Relaxed structures: WVS3Se

In WVS3Se, one Se atom in 4 was replaced by Br, Sb or Te. All runs used one cell of 24 atoms, in which the atoms and the lattice relaxed.

Br substituting for Se in WVS3Se (P3m1), 1 in 4, relaxed in PBE+D3(BJ):
{"group": "P3m1", "cell": {"a": 6.348, "c": 12.132}, "sites": [["Br", "1a", 0, 0, 0.6243], ["S", "1a", 0, 0, 0.8734], ["S", "1c", "2/3", "1/3", 0.116], ["S", "1c", "2/3", "1/3", 0.3745], ["S", "3d", 0.1666, 0.3332, 0.1159], ["S", "3d", 0.1668, 0.3335, 0.3743], ["S", "3d", 0.5005, 0.0009, 0.8808], ["Se", "3d", 0.5002, 0.0005, 0.6239], ["V", "1c", "2/3", "1/3", 0.7618], ["V", "3d", 0.1742, 0.3484, 0.7616], ["W", "1a", 0, 0, 0.2451], ["W", "3d", 0.5, 0.0001, 0.2451]]}

Sb substituting for Se in WVS3Se (P3m1), 1 in 4, relaxed in PBE+D3(BJ):
{"group": "P3m1", "cell": {"a": 6.301, "c": 12.39}, "sites": [["S", "1a", 0, 0, 0.8864], ["S", "1c", "2/3", "1/3", 0.1145], ["S", "1c", "2/3", "1/3", 0.3698], ["S", "3d", 0.0039, 0.502, 0.8822], ["S", "3d", 0.1665, 0.333, 0.1148], ["S", "3d", 0.1673, 0.3347, 0.3691], ["Sb", "1a", 0, 0, 0.5951], ["Se", "3d", 0.5018, 0.0037, 0.6308], ["V", "1c", "2/3", "1/3", 0.7659], ["V", "3d", 0.1623, 0.3246, 0.7701], ["W", "1a", 0, 0, 0.2423], ["W", "3d", 0.5003, 0.0006, 0.2417]]}

Te substituting for Se in WVS3Se (P3m1), 1 in 4, spin-polarized, relaxed in PBE+D3(BJ):
{"group": "P3m1", "cell": {"a": 6.371, "c": 12.246}, "sites": [["S", "1a", 0, 0, 0.8781], ["S", "1c", "2/3", "1/3", 0.1156], ["S", "1c", "2/3", "1/3", 0.3714], ["S", "3d", 0.1665, 0.3329, 0.1157], ["S", "3d", 0.1672, 0.3345, 0.3709], ["S", "3d", 0.5004, 0.0007, 0.8815], ["Se", "3d", 0.5003, 0.0006, 0.6285], ["Te", "1a", 0, 0, 0.6093], ["V", "1c", "2/3", "1/3", 0.7642], ["V", "3d", 0.1686, 0.3372, 0.7661], ["W", "1a", 0, 0, 0.2436], ["W", "3d", 0.5002, 0.0003, 0.2431]]}
